Relaxed structures: AlBSb2

Biaxial strain was applied to AlBSb2 in the (10-10) plane. Positive strain is tensile. Indices refer to the conventional cell of the ordered crystal (R3m). On the cubic axes of the simpler crystal in which B and Al aren't told apart, (10-10) is of the type {211}. The atoms and the rest of the lattice relaxed, so that the only stress is the imposed one.

AlBSb2 (R3m), +0.75% biaxial strain in the (10-10) plane, relaxed in r2SCAN (VASP):
{"group": "Cm", "cell": {"a": 6.958, "b": 4.064, "c": 13.773, "beta": 99.82}, "sites": [["Al", "2a", 0.2545, 0, 0.7653], ["Al", "2a", 0.4955, 0, 0.4881], ["B", "2a", 0.0056, 0, 0.0172], ["B", "2a", 0.2457, 0.5, 0.2375], ["Sb", "2a", 0.0619, 0, 0.1858], ["Sb", "2a", 0.0622, 0.5, 0.6844], ["Sb", "2a", 0.3034, 0.5, 0.4077], ["Sb", "2a", 0.3213, 0, 0.964]]}

AlBSb2 (R3m), +0.75% biaxial strain in the (10-10) plane, relaxed in PBEsol (VASP):
{"group": "Cm", "cell": {"a": 6.903, "b": 4.035, "c": 13.762, "beta": 99.77}, "sites": [["Al", "2a", 0.0046, 0.5, 0.5118], ["Al", "2a", 0.2448, 0.5, 0.233], ["B", "2a", 0.255, 0, 0.7636], ["B", "2a", 0.4944, 0.5, 0.9826], ["Sb", "2a", 0.1781, 0.5, 0.0345], ["Sb", "2a", 0.1972, 0, 0.5943], ["Sb", "2a", 0.4376, 0, 0.316], ["Sb", "2a", 0.4383, 0.5, 0.8143]]}

AlBSb2 (R3m), +1.5% biaxial strain in the (10-10) plane, relaxed in r2SCAN (VASP):
{"group": "Cm", "cell": {"a": 6.931, "b": 4.094, "c": 13.876, "beta": 99.83}, "sites": [["Al", "2a", 0.2538, 0, 0.7653], ["Al", "2a", 0.495, 0, 0.488], ["B", "2a", 0.0057, 0, 0.0175], ["B", "2a", 0.2456, 0.5, 0.2377], ["Sb", "2a", 0.0618, 0, 0.1857], ["Sb", "2a", 0.0627, 0.5, 0.6842], ["Sb", "2a", 0.3042, 0.5, 0.4075], ["Sb", "2a", 0.3212, 0, 0.964]]}

AlBSb2 (R3m), +1.5% biaxial strain in the (10-10) plane, relaxed in PBEsol (VASP):
{"group": "Cm", "cell": {"a": 6.872, "b": 4.065, "c": 13.866, "beta": 99.81}, "sites": [["Al", "2a", 0.2547, 0, 0.767], ["Al", "2a", 0.4948, 0, 0.4882], ["B", "2a", 0.0055, 0, 0.0178], ["B", "2a", 0.2447, 0.5, 0.2366], ["Sb", "2a", 0.0616, 0, 0.1856], ["Sb", "2a", 0.0631, 0.5, 0.6838], ["Sb", "2a", 0.3036, 0.5, 0.4054], ["Sb", "2a", 0.3219, 0, 0.9656]]}

AlBSb2 (R3m), +2.25% biaxial strain in the (10-10) plane, relaxed in r2SCAN (VASP):
{"group": "Cm", "cell": {"a": 6.907, "b": 4.124, "c": 13.978, "beta": 99.84}, "sites": [["Al", "2a", 0.2531, 0, 0.7652], ["Al", "2a", 0.4946, 0, 0.4879], ["B", "2a", 0.0057, 0, 0.0179], ["B", "2a", 0.2457, 0.5, 0.2379], ["Sb", "2a", 0.0617, 0, 0.1857], ["Sb", "2a", 0.0632, 0.5, 0.684], ["Sb", "2a", 0.3049, 0.5, 0.4072], ["Sb", "2a", 0.3211, 0, 0.9641]]}

AlBSb2 (R3m), +2.25% biaxial strain in the (10-10) plane, relaxed in PBEsol (VASP):
{"group": "Cm", "cell": {"a": 6.841, "b": 4.095, "c": 13.97, "beta": 99.85}, "sites": [["Al", "2a", 0.2541, 0, 0.7671], ["Al", "2a", 0.4944, 0, 0.488], ["B", "2a", 0.0053, 0, 0.0182], ["B", "2a", 0.2446, 0.5, 0.2368], ["Sb", "2a", 0.0617, 0, 0.1855], ["Sb", "2a", 0.0638, 0.5, 0.6836], ["Sb", "2a", 0.3044, 0.5, 0.405], ["Sb", "2a", 0.3218, 0, 0.9657]]}

AlBSb2 (R3m), +2.25% biaxial strain in the (10-10) plane, other dimensions held, relaxed in r2SCAN (VASP):
{"group": "Cm", "cell": {"a": 6.986, "b": 4.124, "c": 13.968, "beta": 99.6}, "sites": [["Al", "2a", 0.0058, 0.5, 0.5124], ["Al", "2a", 0.2463, 0.5, 0.2353], ["B", "2a", 0.2543, 0, 0.7619], ["B", "2a", 0.4938, 0.5, 0.9821], ["Sb", "2a", 0.1785, 0.5, 0.036], ["Sb", "2a", 0.1962, 0, 0.5923], ["Sb", "2a", 0.4368, 0, 0.3157], ["Sb", "2a", 0.4384, 0.5, 0.8142]]}

AlBSb2 (R3m), +2.25% biaxial strain in the (10-10) plane, other dimensions held, relaxed in PBEsol (VASP):
{"group": "Cm", "cell": {"a": 6.936, "b": 4.095, "c": 13.957, "beta": 99.53}, "sites": [["Al", "2a", 0.0061, 0.5, 0.5123], ["Al", "2a", 0.2454, 0.5, 0.2336], ["B", "2a", 0.2552, 0, 0.7629], ["B", "2a", 0.4938, 0.5, 0.9818], ["Sb", "2a", 0.1776, 0.5, 0.0345], ["Sb", "2a", 0.1969, 0, 0.5944], ["Sb", "2a", 0.4364, 0, 0.3161], ["Sb", "2a", 0.4386, 0.5, 0.8144]]}
